Relaxed structures: KCo2Zn9

Hydrostatic pressure was applied to KCo2Zn9. The atoms and the lattice relaxed at each pressure.

KCo2Zn9 (P6/mmm), relaxed in r2SCAN (VASP):
{"group": "P6/mmm", "cell": {"a": 8.003, "c": 3.748}, "sites": [["Co", "2c", "1/3", "2/3", 0], ["K", "1a", 0, 0, 0], ["Zn", "3f", 0, 0.5, 0], ["Zn", "6m", 0.2164, 0.4329, 0.5]]}

KCo2Zn9 (P6/mmm), relaxed in AM05 (SIESTA):
{"group": "P6/mmm", "cell": {"a": 7.896, "c": 3.63}, "sites": [["Co", "2c", "1/3", "2/3", 0], ["K", "1a", 0, 0, 0], ["Zn", "3f", 0, 0.5, 0], ["Zn", "6m", 0.2131, 0.4262, 0.5]]}

KCo2Zn9 (P6/mmm), at 3 GPa, relaxed in r2SCAN (VASP) (doubtful: the cell's symmetry or starting geometry may have kept it from a lower structure):
{"group": "P6/mmm", "cell": {"a": 7.912, "c": 3.624}, "sites": [["Co", "2c", "1/3", "2/3", 0], ["K", "1a", 0, 0, 0], ["Zn", "3f", 0, 0.5, 0], ["Zn", "6m", 0.2118, 0.4236, 0.5]]}

KCo2Zn9 (P6/mmm), at 3 GPa, relaxed in PBEsol (VASP) (doubtful: the cell's symmetry or starting geometry may have kept it from a lower structure):
{"group": "P6/mmm", "cell": {"a": 7.904, "c": 3.561}, "sites": [["Co", "2c", "1/3", "2/3", 0], ["K", "1a", 0, 0, 0], ["Zn", "3f", 0, 0.5, 0], ["Zn", "6m", 0.2101, 0.4201, 0.5]]}

KCo2Zn9 (P6/mmm), at 3 GPa, relaxed in AM05 (SIESTA) (doubtful: the cell's symmetry or starting geometry may have kept it from a lower structure):
{"group": "P6/mmm", "cell": {"a": 7.844, "c": 3.512}, "sites": [["Co", "2c", "1/3", "2/3", 0], ["K", "1a", 0, 0, 0], ["Zn", "3f", 0, 0.5, 0], ["Zn", "6m", 0.2093, 0.4187, 0.5]]}

KCo2Zn9 (P6/mmm), at 6 GPa, relaxed in r2SCAN (VASP):
{"group": "P6/mmm", "cell": {"a": 8.51, "c": 2.74}, "sites": [["Co", "2c", "1/3", "2/3", 0], ["K", "1a", 0, 0, 0], ["Zn", "3f", 0, 0.5, 0], ["Zn", "6m", 0.1952, 0.3904, 0.5]]}

KCo2Zn9 (P6/mmm), at 6 GPa, relaxed in PBEsol (VASP):
{"group": "P6/mmm", "cell": {"a": 8.474, "c": 2.708}, "sites": [["Co", "2c", "1/3", "2/3", 0], ["K", "1a", 0, 0, 0], ["Zn", "3f", 0, 0.5, 0], ["Zn", "6m", 0.1936, 0.3872, 0.5]]}

KCo2Zn9 (P6/mmm), at 6 GPa, relaxed in AM05 (SIESTA):
{"group": "P6/mmm", "cell": {"a": 8.461, "c": 2.651}, "sites": [["Co", "2c", "1/3", "2/3", 0], ["K", "1a", 0, 0, 0], ["Zn", "3f", 0, 0.5, 0], ["Zn", "6m", 0.1927, 0.3855, 0.5]]}

KCo2Zn9 (P6/mmm), at 9 GPa, relaxed in r2SCAN (VASP):
{"group": "P6/mmm", "cell": {"a": 8.447, "c": 2.696}, "sites": [["Co", "2c", "1/3", "2/3", 0], ["K", "1a", 0, 0, 0], ["Zn", "3f", 0, 0.5, 0], ["Zn", "6m", 0.1935, 0.387, 0.5]]}

KCo2Zn9 (P6/mmm), at 9 GPa, relaxed in PBEsol (VASP):
{"group": "P6/mmm", "cell": {"a": 8.411, "c": 2.67}, "sites": [["Co", "2c", "1/3", "2/3", 0], ["K", "1a", 0, 0, 0], ["Zn", "3f", 0, 0.5, 0], ["Zn", "6m", 0.1922, 0.3843, 0.5]]}

KCo2Zn9 (P6/mmm), at 9 GPa, relaxed in AM05 (SIESTA):
{"group": "P6/mmm", "cell": {"a": 8.385, "c": 2.633}, "sites": [["Co", "2c", "1/3", "2/3", 0], ["K", "1a", 0, 0, 0], ["Zn", "3f", 0, 0.5, 0], ["Zn", "6m", 0.1915, 0.3829, 0.5]]}
